Relaxed structures: Mg11InY16Ga4

A second In atom was put on Mg sites at different distances from the first, in In-doped Mg3Y4Ga. All runs used one cell of 32 atoms, in which the atoms and the lattice relaxed.

Mg11InY16Ga4 (I4/mmm), relaxed in r2SCAN:
{"group": "I4/mmm", "cell": {"a": 7.471, "c": 29.993}, "sites": [["Ga", "4d", 0, 0.5, 0.25], ["Ga", "4e", 0, 0, 0.2507], ["In", "2b", 0, 0, 0.5], ["Mg", "2a", 0, 0, 0], ["Mg", "4c", 0, 0.5, 0], ["Mg", "4e", 0, 0, 0.1276], ["Mg", "4e", 0, 0, 0.3707], ["Mg", "8g", 0, 0.5, 0.128], ["Y", "16m", 0.2488, 0.2488, 0.1934], ["Y", "16m", 0.2497, 0.2497, 0.0648]]}

Mg11InY16Ga4 (I4/mmm), relaxed in PBEsol:
{"group": "I4/mmm", "cell": {"a": 7.358, "c": 29.777}, "sites": [["Ga", "4d", 0, 0.5, 0.25], ["Ga", "4e", 0, 0, 0.2506], ["In", "2b", 0, 0, 0.5], ["Mg", "2a", 0, 0, 0], ["Mg", "4c", 0, 0.5, 0], ["Mg", "4e", 0, 0, 0.1277], ["Mg", "4e", 0, 0, 0.3707], ["Mg", "8g", 0, 0.5, 0.1282], ["Y", "16m", 0.2489, 0.2489, 0.1937], ["Y", "16m", 0.2499, 0.2499, 0.4354]]}

Mg5InY8Ga2 (Cmmm), close pair, relaxed in r2SCAN:
{"group": "Cmmm", "cell": {"a": 7.461, "b": 29.826, "c": 3.746}, "sites": [["Ga", "4j", 0, 0.2493, 0.5], ["In", "2d", 0, 0, 0.5], ["Mg", "2c", 0, 0.5, 0.5], ["Mg", "4j", 0, 0.1291, 0.5], ["Mg", "4j", 0, 0.3729, 0.5], ["Y", "8p", 0.2474, 0.3069, 0], ["Y", "8p", 0.2497, 0.4356, 0]]}

Mg5InY8Ga2 (Cmmm), close pair, relaxed in PBEsol:
{"group": "Cmmm", "cell": {"a": 7.357, "b": 29.6, "c": 3.691}, "sites": [["Ga", "4j", 0, 0.2494, 0.5], ["In", "2d", 0, 0, 0.5], ["Mg", "2c", 0, 0.5, 0.5], ["Mg", "4j", 0, 0.1291, 0.5], ["Mg", "4j", 0, 0.3727, 0.5], ["Y", "8p", 0.2476, 0.3066, 0], ["Y", "8p", 0.2499, 0.0643, 0]]}

Mg5InY8Ga2 (P4/mmm), middle pair, relaxed in r2SCAN:
{"group": "P4/mmm", "cell": {"a": 5.279, "c": 14.933}, "sites": [["Ga", "1b", 0, 0, 0.5], ["Ga", "1d", 0.5, 0.5, 0.5], ["In", "1a", 0, 0, 0], ["Mg", "1c", 0.5, 0.5, 0], ["Mg", "2g", 0, 0, 0.2574], ["Mg", "2h", 0.5, 0.5, 0.2554], ["Y", "4i", 0, 0.5, 0.1294], ["Y", "4i", 0, 0.5, 0.3862]]}

Mg5InY8Ga2 (P4/mmm), middle pair, relaxed in PBEsol:
{"group": "P4/mmm", "cell": {"a": 5.2, "c": 14.828}, "sites": [["Ga", "1b", 0, 0, 0.5], ["Ga", "1d", 0.5, 0.5, 0.5], ["In", "1a", 0, 0, 0], ["Mg", "1c", 0.5, 0.5, 0], ["Mg", "2g", 0, 0, 0.2577], ["Mg", "2h", 0.5, 0.5, 0.256], ["Y", "4i", 0, 0.5, 0.1294], ["Y", "4i", 0, 0.5, 0.3868]]}

Mg5InY8Ga2 (I4mm), far pair, relaxed in r2SCAN:
{"group": "I4mm", "cell": {"a": 7.455, "c": 30.01}, "sites": [["Ga", "2a", 0, 0, 0.0024], ["Ga", "2a", 0, 0, 0.4962], ["Ga", "4b", 0, 0.5, 0.0002], ["In", "2a", 0, 0, 0.2493], ["In", "2a", 0, 0, 0.6243], ["Mg", "2a", 0, 0, 0.1199], ["Mg", "2a", 0, 0, 0.3801], ["Mg", "2a", 0, 0, 0.7509], ["Mg", "2a", 0, 0, 0.8766], ["Mg", "4b", 0, 0.5, 0.1224], ["Mg", "4b", 0, 0.5, 0.2498], ["Mg", "4b", 0, 0.5, 0.3777], ["Y", "8c", 0.2465, 0.2465, 0.5567], ["Y", "8c", 0.2471, 0.2471, 0.9436], ["Y", "8c", 0.2496, 0.2496, 0.1854], ["Y", "8c", 0.2497, 0.2497, 0.3143]]}

Mg5InY8Ga2 (I4mm), far pair, relaxed in PBEsol:
{"group": "I4mm", "cell": {"a": 7.341, "c": 29.801}, "sites": [["Ga", "2a", 0, 0, 0.0021], ["Ga", "2a", 0, 0, 0.4968], ["Ga", "4b", 0, 0.5, 0.0002], ["In", "2a", 0, 0, 0.2493], ["In", "2a", 0, 0, 0.6239], ["Mg", "2a", 0, 0, 0.12], ["Mg", "2a", 0, 0, 0.3799], ["Mg", "2a", 0, 0, 0.7507], ["Mg", "2a", 0, 0, 0.8769], ["Mg", "4b", 0, 0.5, 0.1222], ["Mg", "4b", 0, 0.5, 0.2498], ["Mg", "4b", 0, 0.5, 0.378], ["Y", "8c", 0.247, 0.247, 0.5566], ["Y", "8c", 0.2474, 0.2474, 0.9438], ["Y", "8c", 0.2494, 0.2494, 0.1854], ["Y", "8c", 0.2496, 0.2496, 0.3142]]}
